Relaxed structures: Pb7S5Se2

In Pb7S5Se2 at 4 GPa, every Pb atom was replaced by Zn, Ge or Sn. Each began in the structure of Pb7S5Se2, and the atoms and the lattice relaxed at 4 GPa within its symmetry.

Zn7S5Se2 (R-3m), at 4 GPa, relaxed in r2SCAN (VASP):
{"group": "R-3m", "cell": {"a": 3.582, "c": 61.617}, "sites": [["S", "3b", 0, 0, 0.5], ["S", "6c", 0, 0, 0.0736], ["S", "6c", 0, 0, 0.2132], ["Se", "6c", 0, 0, 0.3585], ["Zn", "3a", 0, 0, 0], ["Zn", "6c", 0, 0, 0.1435], ["Zn", "6c", 0, 0, 0.2825], ["Zn", "6c", 0, 0, 0.4305]]}

Zn7S5Se2 (R-3m), at 4 GPa, relaxed in PBEsol (VASP):
{"group": "R-3m", "cell": {"a": 3.546, "c": 61.376}, "sites": [["S", "3b", 0, 0, 0.5], ["S", "6c", 0, 0, 0.0738], ["S", "6c", 0, 0, 0.2131], ["Se", "6c", 0, 0, 0.3585], ["Zn", "3a", 0, 0, 0], ["Zn", "6c", 0, 0, 0.1437], ["Zn", "6c", 0, 0, 0.2817], ["Zn", "6c", 0, 0, 0.431]]}

Ge7S5Se2 (R-3m), at 4 GPa, relaxed in r2SCAN (VASP):
{"group": "R-3m", "cell": {"a": 3.79, "c": 64.914}, "sites": [["Ge", "3a", 0, 0, 0], ["Ge", "6c", 0, 0, 0.1434], ["Ge", "6c", 0, 0, 0.2828], ["Ge", "6c", 0, 0, 0.4303], ["S", "3b", 0, 0, 0.5], ["S", "6c", 0, 0, 0.0737], ["S", "6c", 0, 0, 0.2132], ["Se", "6c", 0, 0, 0.3586]]}

Ge7S5Se2 (R-3m), at 4 GPa, relaxed in PBEsol (VASP):
{"group": "R-3m", "cell": {"a": 3.757, "c": 64.331}, "sites": [["Ge", "3a", 0, 0, 0], ["Ge", "6c", 0, 0, 0.1434], ["Ge", "6c", 0, 0, 0.2827], ["Ge", "6c", 0, 0, 0.4303], ["S", "3b", 0, 0, 0.5], ["S", "6c", 0, 0, 0.0739], ["S", "6c", 0, 0, 0.2131], ["Se", "6c", 0, 0, 0.3587]]}

Sn7S5Se2 (R-3m), at 4 GPa, relaxed in r2SCAN (VASP):
{"group": "R-3m", "cell": {"a": 4.067, "c": 69.603}, "sites": [["S", "3b", 0, 0, 0.5], ["S", "6c", 0, 0, 0.0736], ["S", "6c", 0, 0, 0.2132], ["Se", "6c", 0, 0, 0.3586], ["Sn", "3a", 0, 0, 0], ["Sn", "6c", 0, 0, 0.1434], ["Sn", "6c", 0, 0, 0.283], ["Sn", "6c", 0, 0, 0.4302]]}

Sn7S5Se2 (R-3m), at 4 GPa, relaxed in PBEsol (VASP):
{"group": "R-3m", "cell": {"a": 4.025, "c": 68.779}, "sites": [["S", "3b", 0, 0, 0.5], ["S", "6c", 0, 0, 0.0738], ["S", "6c", 0, 0, 0.2132], ["Se", "6c", 0, 0, 0.3587], ["Sn", "3a", 0, 0, 0], ["Sn", "6c", 0, 0, 0.1434], ["Sn", "6c", 0, 0, 0.2828], ["Sn", "6c", 0, 0, 0.4303]]}
